Relaxed structures: Sb2O5

Biaxial strain was applied to Sb2O5 in the (100) plane. Positive strain is tensile. The atoms and the rest of the lattice relaxed, so that the only stress is the imposed one.

Sb2O5 (P21/c), -1.6% biaxial strain in the (100) plane, relaxed in r2SCAN:
{"group": "P2_1/c", "cell": {"a": 9.908, "b": 4.77, "c": 7.092, "beta": 110.24}, "sites": [["O", "4e", 0.0408, 0.1054, 0.1965], ["O", "4e", 0.172, 0.5459, 0.1088], ["O", "4e", 0.25, 0.0002, 0.9999], ["O", "4e", 0.328, 0.0457, 0.3913], ["O", "4e", 0.4592, 0.6055, 0.3035], ["Sb", "4e", 0.1418, 0.7181, 0.8295], ["Sb", "4e", 0.3582, 0.2181, 0.6706]]}

Sb2O5 (P21/c), -1.6% biaxial strain in the (100) plane, relaxed in PBEsol (doubtful: this method may have relaxed the cell to another structure than the given one):
{"group": "P2_1/c", "cell": {"a": 9.931, "b": 4.792, "c": 7.113, "beta": 110.25}, "sites": [["O", "4e", 0.0425, 0.1113, 0.1971], ["O", "4e", 0.1713, 0.5429, 0.1075], ["O", "4e", 0.2487, 0.501, 0.5017], ["O", "4e", 0.3293, 0.0449, 0.3919], ["O", "4e", 0.4575, 0.6094, 0.3044], ["Sb", "4e", 0.1419, 0.7173, 0.8272], ["Sb", "4e", 0.3585, 0.2176, 0.6706]]}

Sb2O5 (P21/c), -0.8% biaxial strain in the (100) plane, relaxed in r2SCAN:
{"group": "P2_1/c", "cell": {"a": 9.849, "b": 4.809, "c": 7.15, "beta": 110.39}, "sites": [["O", "4e", 0.0412, 0.1036, 0.1978], ["O", "4e", 0.1718, 0.5473, 0.1088], ["O", "4e", 0.2499, 0.0003, 0.9998], ["O", "4e", 0.3283, 0.0471, 0.3913], ["O", "4e", 0.4588, 0.6036, 0.3022], ["Sb", "4e", 0.1424, 0.7186, 0.8303], ["Sb", "4e", 0.3575, 0.2186, 0.6699]]}

Sb2O5 (P21/c), -0.8% biaxial strain in the (100) plane, relaxed in PBEsol (doubtful: this method may have relaxed the cell to another structure than the given one):
{"group": "P2_1/c", "cell": {"a": 9.866, "b": 4.831, "c": 7.171, "beta": 110.37}, "sites": [["O", "4e", 0.0431, 0.1103, 0.1993], ["O", "4e", 0.1711, 0.5434, 0.1073], ["O", "4e", 0.2476, 0.5021, 0.5034], ["O", "4e", 0.3298, 0.0473, 0.3917], ["O", "4e", 0.4569, 0.6069, 0.3036], ["Sb", "4e", 0.1427, 0.7178, 0.8273], ["Sb", "4e", 0.358, 0.2181, 0.6689]]}

Sb2O5 (P21/c), +0.8% biaxial strain in the (100) plane, relaxed in r2SCAN:
{"group": "P2_1/c", "cell": {"a": 9.743, "b": 4.886, "c": 7.265, "beta": 110.69}, "sites": [["O", "4e", 0.042, 0.1006, 0.2009], ["O", "4e", 0.1713, 0.549, 0.1085], ["O", "4e", 0.2496, 0.5006, 0.5009], ["O", "4e", 0.3289, 0.05, 0.3913], ["O", "4e", 0.458, 0.6, 0.2996], ["Sb", "4e", 0.1438, 0.7196, 0.8311], ["Sb", "4e", 0.3564, 0.2196, 0.6681]]}

Sb2O5 (P21/c), +0.8% biaxial strain in the (100) plane, relaxed in PBEsol (doubtful: this method may have relaxed the cell to another structure than the given one):
{"group": "P2_1/c", "cell": {"a": 9.748, "b": 4.908, "c": 7.287, "beta": 110.63}, "sites": [["O", "4e", 0.0443, 0.1094, 0.2057], ["O", "4e", 0.1712, 0.5422, 0.1068], ["O", "4e", 0.2442, 0.5067, 0.5099], ["O", "4e", 0.3312, 0.053, 0.3914], ["O", "4e", 0.4561, 0.6011, 0.3029], ["Sb", "4e", 0.1448, 0.7194, 0.8258], ["Sb", "4e", 0.3572, 0.219, 0.6647]]}

Sb2O5 (P21/c), +1.6% biaxial strain in the (100) plane, relaxed in r2SCAN:
{"group": "P2_1/c", "cell": {"a": 9.695, "b": 4.925, "c": 7.323, "beta": 110.85}, "sites": [["O", "4e", 0.0422, 0.0986, 0.2021], ["O", "4e", 0.171, 0.5507, 0.1085], ["O", "4e", 0.2501, 0.5001, 0.5], ["O", "4e", 0.3289, 0.0508, 0.3915], ["O", "4e", 0.4578, 0.5986, 0.298], ["Sb", "4e", 0.1443, 0.72, 0.8323], ["Sb", "4e", 0.3557, 0.2199, 0.6677]]}

Sb2O5 (P21/c), +1.6% biaxial strain in the (100) plane, relaxed in PBEsol (doubtful: this method may have relaxed the cell to another structure than the given one):
{"group": "P2_1/c", "cell": {"a": 9.693, "b": 4.947, "c": 7.345, "beta": 110.77}, "sites": [["O", "4e", 0.045, 0.109, 0.2097], ["O", "4e", 0.1712, 0.5412, 0.1069], ["O", "4e", 0.2424, 0.5093, 0.5136], ["O", "4e", 0.3319, 0.0555, 0.3916], ["O", "4e", 0.4559, 0.5981, 0.3029], ["Sb", "4e", 0.1459, 0.7205, 0.8251], ["Sb", "4e", 0.3568, 0.2194, 0.6628]]}

Sb2O5 (P21/c), +1.6% biaxial strain in the (100) plane, other dimensions held, relaxed in r2SCAN:
{"group": "P2_1/c", "cell": {"a": 9.813, "b": 4.925, "c": 7.323, "beta": 110.84}, "sites": [["O", "4e", 0.041, 0.0971, 0.2026], ["O", "4e", 0.1724, 0.551, 0.1092], ["O", "4e", 0.2499, 0.5004, 0.5004], ["O", "4e", 0.3276, 0.0514, 0.3906], ["O", "4e", 0.4589, 0.5969, 0.2976], ["Sb", "4e", 0.1438, 0.7208, 0.8322], ["Sb", "4e", 0.3563, 0.2208, 0.6673]]}

Sb2O5 (P21/c), +1.6% biaxial strain in the (100) plane, other dimensions held, relaxed in PBEsol (doubtful: this method may have relaxed the cell to another structure than the given one):
{"group": "P2_1/c", "cell": {"a": 9.826, "b": 4.947, "c": 7.345, "beta": 110.8}, "sites": [["O", "4e", 0.0438, 0.1071, 0.2092], ["O", "4e", 0.1728, 0.5433, 0.1085], ["O", "4e", 0.2429, 0.5067, 0.5116], ["O", "4e", 0.3301, 0.0551, 0.3913], ["O", "4e", 0.4573, 0.5977, 0.3016], ["Sb", "4e", 0.145, 0.7207, 0.8269], ["Sb", "4e", 0.3571, 0.2201, 0.6639]]}
